Computed properties of TiCuZnAl (Pmmm)

TiCuZnAl was derived from TiAuZnGa (Pmmm) by replacing Ga by Al, then replacing Au by Cu.

How was it computed?
Structure relaxed by r2SCAN in our DFT code. Relaxed separately: the hybrid HSE06 (our DFT code), PBEsol (our DFT code) and the machine-learned potential PET-OMat-S.

Computing times, on virtual CPUs of a shared Intel Xeon server
Method | k-points | One run
r2SCAN (our DFT code) | 9×9×9 | 41 s on 1 CPU
PBEsol (our DFT code) | 9×9×9 | 34 s on 1 CPU
MS-B86bl (VASP) | 9×9×9 | not given
MS2 (GPAW) | 9×9×9 | not given
HSE06 (our DFT code) | 7×7×7 | 36 s on 2 CPUs
PET-OMat-S | n/a | under 1 s on 1 CPU
PBEsol+DMFT (w2dynamics) | 12×12×12 | not given
One run is the wall time to compute the 4-atom cell from scratch, at fixed geometry with those k-points, plus any analysis of its bands, orbitals and charges, which differs between methods. DMFT's k-points and times are for primitive cells, which can have fewer atoms, and one run covers its bands and all the iterations of its loop.

The Fermi velocity is from interpolated bands, which at times puts it 10 to 20% too low. HSE06 tends to make a metal's bands too wide and its moments too large, so a GGA is often nearer to measurement. The density of states is a broadened average over interpolated bands, and can be 20% or more from the value at the Fermi level itself.

Where are the atoms?
The crystal is orthorhombic (Pmmm). Its primitive cell in fractional coordinates:
a, b, c = 3.776, 3.875, 3.89 Å; α, β, γ = 90°, 90°, 90°
Ti 0 0 0
Zn 0.5 0 0.5
Al 0.5 0.5 0
Cu 0 0.5 0.5

What is known of its stability?
At 0 K, r2SCAN finds no imaginary vibration at the zone centre.

What does the calculation predict?
Property | r2SCAN | HSE06 | PBEsol | PET-OMat-S
Formation energy (eV/atom) | −0.267 | −0.229 | −0.261 | −0.254
Volume per atom (Å³) | 14.23 | 14.54 | 14.02 | 14.55
Bulk modulus (GPa) | n/a | 115 | 126 | 110
Density of states at E_F (states/eV per atom) | 0.63 | 0.43 | 0.68 | n/a
Shear modulus (GPa) | n/a | 49 | 61 | 47
Debye temperature from elasticity (K) | n/a | 397 | 438 | 388
Highest phonon at Γ (cm⁻¹) | 374 | 380 | 369 | 346
Mean Fermi velocity (10⁵ m/s) | 3.9 | 5.4 | 3.6 | n/a

It has no band gap in r2SCAN, and the states at the Fermi level are mainly Ti d. It has none in HSE06 either. Dynamical mean-field theory (PBEsol+DMFT in w2dynamics; U = 3.7 eV and J = 0.57 eV on Ti d) describes the paramagnet at 600 K. Such results depend on U and J. The paramagnet is a Fermi liquid. It has a mass enhancement of 1.2 and no large unscreened d moment.